Computed properties of HfReIr2Co2Al2 (P-4m2)

This crystal was modelled from HfMnIr2Co2Al2 (P-4m2) by replacing Mn by Re.

Method
Structure relaxed by PBEsol in the program VASP. Also run on that structure: r2SCAN (VASP) and all-electron WC (FLEUR). Relaxed separately: the machine-learned potential MACE-MPA-0.

Computing times, on virtual CPUs of a shared AMD EPYC server
Method | k-points | One run
PBEsol (VASP) | 9×9×6 | not given
WC (FLEUR) | 9×9×6 | 20 min on 8 CPUs
r2SCAN (VASP) | 9×9×6 | not given
MACE-MPA-0 | n/a | under 1 s on 1 CPU
PBEsol+DMFT (w2dynamics) | 10×10×6 | not given
One run is the wall time to compute the 8-atom cell from scratch, at fixed geometry with those k-points, plus any analysis of its bands, orbitals and charges, which differs between methods. DMFT's k-points and times are for primitive cells, which can have fewer atoms, and one run covers its bands and all the iterations of its loop.

The cell's proportions changed by 23% as it relaxed. The density of states is a broadened average over interpolated bands, and can be 20% or more from the value at the Fermi level itself. The spins were started parallel, and another order may lie lower. A review of the runs doubts the spin moment per atom from WC (FLEUR), as the smearing may have much effect on the result.

Structure
The crystal is tetragonal (P-4m2). Its primitive cell in JSON:
{"lattice_angstrom": [[3.9566, 0.0, 0.0], [0.0, 3.9566, 0.0], [0.0, 0.0, 7.0312]], "species": ["Al", "Al", "Re", "Co", "Co", "Hf", "Ir", "Ir"], "fractional": [[0.5, 0.5, 0.0], [0.0, 0.0, 0.5], [0.5, 0.5, 0.5], [0.0, 0.5, 0.2665], [0.5, 0.0, 0.7335], [0.0, 0.0, 0.0], [0.0, 0.5, 0.7391], [0.5, 0.0, 0.2609]]}

Properties
Property | Method and value
Formation energy (eV/atom) | PBEsol gives −0.467, MACE-MPA-0 gives −0.490
Spin moment per atom (μB) | PBEsol gives 0.09, r2SCAN gives 0.28, WC gives 0.00
Volume per atom (Å³) | PBEsol gives 13.76, MACE-MPA-0 gives 14.23
Bulk modulus (GPa) | MACE-MPA-0 gives 224
Density of states at E_F (states/eV per atom) | PBEsol gives 0.78, r2SCAN gives 0.59, WC gives 0.84

It has no band gap in PBEsol, and the states at the Fermi level are mainly Co d and Re d. Dynamical mean-field theory (PBEsol+DMFT in w2dynamics; U = 7.3 eV and J = 0.88 eV on Co d) describes the paramagnet at 600 K. Such results depend on U and J. The paramagnet is a Fermi liquid. It has a mass enhancement of 1.3 and no large unscreened d moment.

Stability
At 0 K, MACE-MPA-0 finds no imaginary vibration in a supercell of 64 atoms.